Computed properties of ZrTa8Nb2 (C2/m)

The starting structure is a calculated one from the Alexandria database (agm006027300).

The geometry is from r2SCAN (our DFT code, 500 eV cutoff) under symmetry constraints. Single-point runs followed with the hybrid HSE06 (our DFT code). Values from PBEsol (our DFT code) and the machine-learned potential PET-MAD-S 1.6 follow a separate relaxation.

Computing times, on virtual CPUs of a shared Intel Xeon server
Method | k-points | One run
r2SCAN (our DFT code) | 10×5×10 | 3.2 min on 8 CPUs
r2SCAN (VASP) | 10×5×10 | not given
PBEsol (our DFT code) | 10×5×10 | 1.7 min on 4 CPUs
MVS (VASP) | 10×5×10 | not given
r2SCAN+D3(BJ)+SOC (our DFT code) | 10×5×10 | 3.8 min on 6 CPUs
HSE06 (our DFT code) | 10×5×10 | 2.3 min on 16 CPUs
PET-MAD-S 1.6 | n/a | under 1 s on 1 CPU
One run is the wall time to compute the 11-atom cell from scratch, at fixed geometry with those k-points, plus any analysis of its bands, orbitals and charges, which differs between methods.

HSE06 tends to make a metal's bands too wide and its moments too large, so a GGA is often nearer to measurement. The density of states is a broadened average over interpolated bands, and can be 20% or more from the value at the Fermi level itself.

The crystal is monoclinic (C2/m). Its primitive cell in fractional coordinates:
a, b, c = 3.315, 7.458, 8.683 Å; α, β, γ = 105.28°, 101.01°, 90°
Zr 0 0 0
Nb 0.2733 0.3647 0.5467
Nb 0.7267 0.6353 0.4533
Ta 0.0918 0.4538 0.1837
Ta 0.9082 0.5462 0.8163
Ta 0.1825 0.9061 0.365
Ta 0.8175 0.0939 0.635
Ta 0.3569 0.8146 0.7139
Ta 0.6431 0.1854 0.2861
Ta 0.4537 0.2848 0.9073
Ta 0.5463 0.7152 0.0927

Property | r2SCAN | HSE06 | PBEsol | PET-MAD-S 1.6
Formation energy (eV/atom) | 0.054 | n/a | 0.044 | 0.030
Volume per atom (Å³) | 18.46 | n/a | 17.99 | 18.58
Bulk modulus (GPa) | n/a | n/a | n/a | 122
Density of states within 0.4 eV of E_F (states/eV per atom) | 1.34 | 1.15 | 1.38 | n/a
Highest phonon at Γ (cm⁻¹) | n/a | n/a | 192 | 171

It has no band gap in r2SCAN, and the states at the Fermi level are mainly Ta d. It has none in HSE06 either.

At 0 K, PBEsol finds no imaginary vibration at the zone centre. In r2SCAN it is unstable against its elements.